Relaxed structures: TiSiC2

In TiSiC2, every Ti atom was replaced by Zr, Hf or Ta. Each began in the structure of TiSiC2, and the atoms and the lattice relaxed within its symmetry.

TiSiC2 (P-4m2), relaxed in vdW-DF2 (VASP):
{"group": "P-4m2", "cell": {"a": 3.245, "c": 4.699}, "sites": [["C", "2g", 0, 0.5, 0.229], ["Si", "1b", 0.5, 0.5, 0], ["Ti", "1d", 0, 0, 0.5]]}

TiSiC2 (P-4m2), relaxed in HISS (our DFT code):
{"group": "P-4m2", "cell": {"a": 3.17, "c": 4.587}, "sites": [["C", "2g", 0, 0.5, 0.2297], ["Si", "1b", 0.5, 0.5, 0], ["Ti", "1d", 0, 0, 0.5]]}

ZrSiC2 (P-4m2), relaxed in r2SCAN (our DFT code):
{"group": "P-4m2", "cell": {"a": 3.312, "c": 4.845}, "sites": [["C", "2g", 0, 0.5, 0.2122], ["Si", "1b", 0.5, 0.5, 0], ["Zr", "1d", 0, 0, 0.5]]}

ZrSiC2 (P-4m2), relaxed in vdW-DF2 (VASP):
{"group": "P-4m2", "cell": {"a": 3.375, "c": 4.944}, "sites": [["C", "2g", 0, 0.5, 0.2139], ["Si", "1b", 0.5, 0.5, 0], ["Zr", "1d", 0, 0, 0.5]]}

ZrSiC2 (P-4m2), relaxed in HISS (our DFT code):
{"group": "P-4m2", "cell": {"a": 3.297, "c": 4.822}, "sites": [["C", "2g", 0, 0.5, 0.213], ["Si", "1b", 0.5, 0.5, 0], ["Zr", "1d", 0, 0, 0.5]]}

ZrSiC2 (P-4m2), relaxed in HSE06 (our DFT code):
{"group": "P-4m2", "cell": {"a": 3.307, "c": 4.83}, "sites": [["C", "2g", 0, 0.5, 0.2132], ["Si", "1b", 0.5, 0.5, 0], ["Zr", "1d", 0, 0, 0.5]]}

HfSiC2 (P-4m2), relaxed in vdW-DF2 (VASP):
{"group": "P-4m2", "cell": {"a": 3.367, "c": 4.893}, "sites": [["C", "2g", 0, 0.5, 0.2175], ["Hf", "1d", 0, 0, 0.5], ["Si", "1b", 0.5, 0.5, 0]]}

HfSiC2 (P-4m2), relaxed in HISS (our DFT code):
{"group": "P-4m2", "cell": {"a": 3.29, "c": 4.784}, "sites": [["C", "2g", 0, 0.5, 0.2155], ["Hf", "1d", 0, 0, 0.5], ["Si", "1b", 0.5, 0.5, 0]]}

TaSiC2 (P-4m2), relaxed in r2SCAN (our DFT code):
{"group": "P-4m2", "cell": {"a": 3.221, "c": 4.757}, "sites": [["C", "2g", 0, 0.5, 0.2243], ["Si", "1b", 0.5, 0.5, 0], ["Ta", "1d", 0, 0, 0.5]]}

TaSiC2 (P-4m2), relaxed in vdW-DF2 (VASP):
{"group": "P-4m2", "cell": {"a": 3.28, "c": 4.894}, "sites": [["C", "2g", 0, 0.5, 0.2246], ["Si", "1b", 0.5, 0.5, 0], ["Ta", "1d", 0, 0, 0.5]]}

TaSiC2 (P-4m2), relaxed in HSE06 (our DFT code):
{"group": "P-4m2", "cell": {"a": 3.218, "c": 4.745}, "sites": [["C", "2g", 0, 0.5, 0.2254], ["Si", "1b", 0.5, 0.5, 0], ["Ta", "1d", 0, 0, 0.5]]}

TaSiC2 (P-4m2), held on the lattice of TiSiC2, relaxed in r2SCAN (our DFT code):
{"group": "P-4m2", "cell": {"a": 3.189, "c": 4.617}, "sites": [["C", "2g", 0, 0.5, 0.2215], ["Si", "1b", 0.5, 0.5, 0], ["Ta", "1d", 0, 0, 0.5]]}

TaSiC2 (P-4m2), held on the lattice of TiSiC2, relaxed in PBEsol (VASP):
{"group": "P-4m2", "cell": {"a": 3.178, "c": 4.607}, "sites": [["C", "2g", 0, 0.5, 0.2212], ["Si", "1b", 0.5, 0.5, 0], ["Ta", "1d", 0, 0, 0.5]]}

TaSiC2 (P-4m2), held on the lattice of TiSiC2, relaxed in vdW-DF2 (VASP):
{"group": "P-4m2", "cell": {"a": 3.245, "c": 4.699}, "sites": [["C", "2g", 0, 0.5, 0.2207], ["Si", "1b", 0.5, 0.5, 0], ["Ta", "1d", 0, 0, 0.5]]}

TaSiC2 (P-4m2), held on the lattice of TiSiC2, relaxed in HSE06 (our DFT code):
{"group": "P-4m2", "cell": {"a": 3.181, "c": 4.606}, "sites": [["C", "2g", 0, 0.5, 0.2223], ["Si", "1b", 0.5, 0.5, 0], ["Ta", "1d", 0, 0, 0.5]]}
